Relaxed structures: Ta2Ni

In Ta2Ni, one Ni atom in 8 was replaced by Ti, V or Ru. All runs used one cell of 24 atoms, in which the atoms and the lattice relaxed.

Ti substituting for Ni in Ta2Ni (I4/mcm), 1 in 8, relaxed in r2SCAN:
{"group": "I422", "cell": {"a": 8.814, "c": 9.743}, "sites": [["Ni", "2b", 0, 0, 0.5], ["Ni", "4c", 0, 0.5, 0], ["Ni", "4d", 0, 0.5, 0.25], ["Ni", "4e", 0, 0, 0.2487], ["Ta", "16k", 0.0904, 0.2468, 0.3748], ["Ta", "16k", 0.0932, 0.2604, 0.8722], ["Ti", "2a", 0, 0, 0]]}

Ti substituting for Ni in Ta2Ni (I4/mcm), 1 in 8, relaxed in PBEsol:
{"group": "I422", "cell": {"a": 8.764, "c": 9.689}, "sites": [["Ni", "2b", 0, 0, 0.5], ["Ni", "4c", 0, 0.5, 0], ["Ni", "4d", 0, 0.5, 0.25], ["Ni", "4e", 0, 0, 0.2492], ["Ta", "16k", 0.0904, 0.2472, 0.3746], ["Ta", "16k", 0.0934, 0.2594, 0.8722], ["Ti", "2a", 0, 0, 0]]}

Ti substituting for Ni in Ta2Ni (I4/mcm), 1 in 8, relaxed in r2SCAN+rVV10:
{"group": "I422", "cell": {"a": 8.787, "c": 9.717}, "sites": [["Ni", "2b", 0, 0, 0.5], ["Ni", "4c", 0, 0.5, 0], ["Ni", "4d", 0, 0.5, 0.25], ["Ni", "4e", 0, 0, 0.2489], ["Ta", "16k", 0.0905, 0.2469, 0.3748], ["Ta", "16k", 0.0931, 0.2601, 0.8722], ["Ti", "2a", 0, 0, 0]]}

Ti substituting for Ni in Ta2Ni (I4/mcm), 1 in 8, relaxed in HSE06:
{"group": "I422", "cell": {"a": 8.821, "c": 9.731}, "sites": [["Ni", "2b", 0, 0, 0.5], ["Ni", "4c", 0, 0.5, 0], ["Ni", "4d", 0, 0.5, 0.25], ["Ni", "4e", 0, 0, 0.2465], ["Ta", "16k", 0.0906, 0.2458, 0.3745], ["Ta", "16k", 0.0936, 0.262, 0.8726], ["Ti", "2a", 0, 0, 0]]}

V substituting for Ni in Ta2Ni (I4/mcm), 1 in 8, relaxed in r2SCAN:
{"group": "I422", "cell": {"a": 8.779, "c": 9.737}, "sites": [["Ni", "2b", 0, 0, 0.5], ["Ni", "4c", 0, 0.5, 0], ["Ni", "4d", 0, 0.5, 0.25], ["Ni", "4e", 0, 0, 0.2479], ["Ta", "16k", 0.0892, 0.2476, 0.3739], ["Ta", "16k", 0.0931, 0.2557, 0.8744], ["V", "2a", 0, 0, 0]]}

V substituting for Ni in Ta2Ni (I4/mcm), 1 in 8, relaxed in PBEsol:
{"group": "I422", "cell": {"a": 8.731, "c": 9.684}, "sites": [["Ni", "2b", 0, 0, 0.5], ["Ni", "4c", 0, 0.5, 0], ["Ni", "4d", 0, 0.5, 0.25], ["Ni", "4e", 0, 0, 0.2487], ["Ta", "16k", 0.0894, 0.248, 0.3738], ["Ta", "16k", 0.0932, 0.2549, 0.8743], ["V", "2a", 0, 0, 0]]}

V substituting for Ni in Ta2Ni (I4/mcm), 1 in 8, relaxed in r2SCAN+rVV10:
{"group": "I422", "cell": {"a": 8.753, "c": 9.711}, "sites": [["Ni", "2b", 0, 0, 0.5], ["Ni", "4c", 0, 0.5, 0], ["Ni", "4d", 0, 0.5, 0.25], ["Ni", "4e", 0, 0, 0.2481], ["Ta", "16k", 0.0893, 0.2477, 0.3739], ["Ta", "16k", 0.0931, 0.2556, 0.8743], ["V", "2a", 0, 0, 0]]}

V substituting for Ni in Ta2Ni (I4/mcm), 1 in 8, relaxed in HSE06:
{"group": "I422", "cell": {"a": 8.784, "c": 9.72}, "sites": [["Ni", "2b", 0, 0, 0.5], ["Ni", "4c", 0, 0.5, 0], ["Ni", "4d", 0, 0.5, 0.25], ["Ni", "4e", 0, 0, 0.2457], ["Ta", "16k", 0.0885, 0.2468, 0.3731], ["Ta", "16k", 0.0942, 0.2565, 0.8755], ["V", "2a", 0, 0, 0]]}

Ru substituting for Ni in Ta2Ni (I4/mcm), 1 in 8, relaxed in r2SCAN:
{"group": "I422", "cell": {"a": 8.757, "c": 9.795}, "sites": [["Ni", "2b", 0, 0, 0.5], ["Ni", "4c", 0, 0.5, 0], ["Ni", "4d", 0, 0.5, 0.25], ["Ni", "4e", 0, 0, 0.2547], ["Ru", "2a", 0, 0, 0], ["Ta", "16k", 0.091, 0.253, 0.8723], ["Ta", "16k", 0.0911, 0.249, 0.3753]]}

Ru substituting for Ni in Ta2Ni (I4/mcm), 1 in 8, relaxed in PBEsol:
{"group": "I422", "cell": {"a": 8.716, "c": 9.732}, "sites": [["Ni", "2b", 0, 0, 0.5], ["Ni", "4c", 0, 0.5, 0], ["Ni", "4d", 0, 0.5, 0.25], ["Ni", "4e", 0, 0, 0.2545], ["Ru", "2a", 0, 0, 0], ["Ta", "16k", 0.0912, 0.249, 0.3752], ["Ta", "16k", 0.0915, 0.2531, 0.8724]]}

Ru substituting for Ni in Ta2Ni (I4/mcm), 1 in 8, relaxed in r2SCAN+rVV10:
{"group": "I422", "cell": {"a": 8.731, "c": 9.768}, "sites": [["Ni", "2b", 0, 0, 0.5], ["Ni", "4c", 0, 0.5, 0], ["Ni", "4d", 0, 0.5, 0.25], ["Ni", "4e", 0, 0, 0.2548], ["Ru", "2a", 0, 0, 0], ["Ta", "16k", 0.0911, 0.2531, 0.8723], ["Ta", "16k", 0.0911, 0.2491, 0.3753]]}

Ru substituting for Ni in Ta2Ni (I4/mcm), 1 in 8, relaxed in HSE06:
{"group": "I422", "cell": {"a": 8.747, "c": 9.805}, "sites": [["Ni", "2b", 0, 0, 0.5], ["Ni", "4c", 0, 0.5, 0], ["Ni", "4d", 0, 0.5, 0.25], ["Ni", "4e", 0, 0, 0.2548], ["Ru", "2a", 0, 0, 0], ["Ta", "16k", 0.0906, 0.2526, 0.8724], ["Ta", "16k", 0.0912, 0.249, 0.3753]]}
